Relaxed structures: RbCoCl3

In RbCoCl3, one Co atom in 6 was replaced by Cu or Bi. All runs used one cell of 30 atoms, in which the atoms and the lattice relaxed.

RbCoCl3 (P63/mmc), spin-polarized, relaxed in PBEsol:
{"group": "P6_3/mmc", "cell": {"a": 6.921, "c": 5.749}, "sites": [["Cl", "6h", 0.1588, 0.3177, 0.25], ["Co", "2a", 0, 0, 0], ["Rb", "2d", "1/3", "2/3", 0.75]]}

Cu substituting for Co in RbCoCl3 (P63/mmc), 1 in 6, spin-polarized, relaxed in PBEsol:
{"group": "P-1", "cell": {"a": 8.999, "b": 9.001, "c": 9.008, "alpha": 83.5, "beta": 83.52, "gamma": 83.55}, "sites": [["Cl", "2i", 0.0721, 0.7542, 0.9131], ["Cl", "2i", 0.0869, 0.9278, 0.2456], ["Cl", "2i", 0.0899, 0.2517, 0.4118], ["Cl", "2i", 0.2462, 0.0873, 0.928], ["Cl", "2i", 0.2519, 0.4121, 0.0902], ["Cl", "2i", 0.2585, 0.5739, 0.4165], ["Cl", "2i", 0.412, 0.0901, 0.252], ["Cl", "2i", 0.4164, 0.2585, 0.5738], ["Cl", "2i", 0.426, 0.5834, 0.7413], ["Co", "1h", 0.5, 0.5, 0.5], ["Co", "2i", 0.1704, 0.1704, 0.1703], ["Co", "2i", 0.3305, 0.3306, 0.3306], ["Cu", "1a", 0, 0, 0], ["Rb", "2i", 0.0829, 0.4136, 0.7529], ["Rb", "2i", 0.2471, 0.9172, 0.5865], ["Rb", "2i", 0.4138, 0.753, 0.0829]]}

Bi substituting for Co in RbCoCl3 (P63/mmc), 1 in 6, spin-polarized, relaxed in PBEsol:
{"group": "R-3", "cell": {"a": 12.157, "c": 17.792}, "sites": [["Bi", "3b", 0, 0, 0.5], ["Cl", "18f", 0.0014, 0.1667, 0.5987], ["Cl", "18f", 0.0021, 0.1624, 0.2431], ["Cl", "18f", 0.0026, 0.8446, 0.082], ["Co", "3a", 0, 0, 0], ["Co", "6c", 0, 0, 0.1657], ["Co", "6c", 0, 0, 0.3147], ["Rb", "18f", 0.0056, 0.6548, 0.5827]]}
